Relaxed structures: ZrPd6Sb

In ZrPd6Sb, every Zr atom was replaced by Sc, Nb or Ta. Each began in the structure of ZrPd6Sb, and the atoms and the lattice relaxed within its symmetry.

ZrPd6Sb (P4/mmm), relaxed in optB88-vdW (VASP):
{"group": "P4/mmm", "cell": {"a": 5.73, "c": 4.023}, "sites": [["Pd", "2f", 0, 0.5, 0], ["Pd", "4k", 0.2444, 0.2444, 0.5], ["Sb", "1c", 0.5, 0.5, 0], ["Zr", "1a", 0, 0, 0]]}

ZrPd6Sb (P4/mmm), relaxed in r2SCAN+SOC (our DFT code):
{"group": "P4/mmm", "cell": {"a": 5.679, "c": 4.0}, "sites": [["Pd", "2f", 0, 0.5, 0], ["Pd", "4k", 0.2455, 0.2455, 0.5], ["Sb", "1c", 0.5, 0.5, 0], ["Zr", "1a", 0, 0, 0]]}

ScPd6Sb (P4/mmm), relaxed in optB88-vdW (VASP):
{"group": "P4/mmm", "cell": {"a": 5.673, "c": 4.047}, "sites": [["Pd", "2f", 0, 0.5, 0], ["Pd", "4k", 0.2454, 0.2454, 0.5], ["Sb", "1c", 0.5, 0.5, 0], ["Sc", "1a", 0, 0, 0]]}

ScPd6Sb (P4/mmm), relaxed in r2SCAN+SOC (our DFT code):
{"group": "P4/mmm", "cell": {"a": 5.626, "c": 4.021}, "sites": [["Pd", "2f", 0, 0.5, 0], ["Pd", "4k", 0.2467, 0.2467, 0.5], ["Sb", "1c", 0.5, 0.5, 0], ["Sc", "1a", 0, 0, 0]]}

NbPd6Sb (P4/mmm), relaxed in optB88-vdW (VASP):
{"group": "P4/mmm", "cell": {"a": 5.727, "c": 3.954}, "sites": [["Nb", "1a", 0, 0, 0], ["Pd", "2f", 0, 0.5, 0], ["Pd", "4k", 0.2408, 0.2408, 0.5], ["Sb", "1c", 0.5, 0.5, 0]]}

NbPd6Sb (P4/mmm), relaxed in r2SCAN+SOC (our DFT code):
{"group": "P4/mmm", "cell": {"a": 5.672, "c": 3.928}, "sites": [["Nb", "1a", 0, 0, 0], ["Pd", "2f", 0, 0.5, 0], ["Pd", "4k", 0.2412, 0.2412, 0.5], ["Sb", "1c", 0.5, 0.5, 0]]}

TaPd6Sb (P4/mmm), relaxed in PBEsol (our DFT code):
{"group": "P4/mmm", "cell": {"a": 5.635, "c": 3.89}, "sites": [["Pd", "2f", 0, 0.5, 0], ["Pd", "4k", 0.2409, 0.2409, 0.5], ["Sb", "1c", 0.5, 0.5, 0], ["Ta", "1a", 0, 0, 0]]}

TaPd6Sb (P4/mmm), relaxed in optB88-vdW (VASP):
{"group": "P4/mmm", "cell": {"a": 5.736, "c": 3.931}, "sites": [["Pd", "2f", 0, 0.5, 0], ["Pd", "4k", 0.2393, 0.2393, 0.5], ["Sb", "1c", 0.5, 0.5, 0], ["Ta", "1a", 0, 0, 0]]}

TaPd6Sb (P4/mmm), relaxed in r2SCAN+SOC (our DFT code):
{"group": "P4/mmm", "cell": {"a": 5.679, "c": 3.909}, "sites": [["Pd", "2f", 0, 0.5, 0], ["Pd", "4k", 0.2402, 0.2402, 0.5], ["Sb", "1c", 0.5, 0.5, 0], ["Ta", "1a", 0, 0, 0]]}
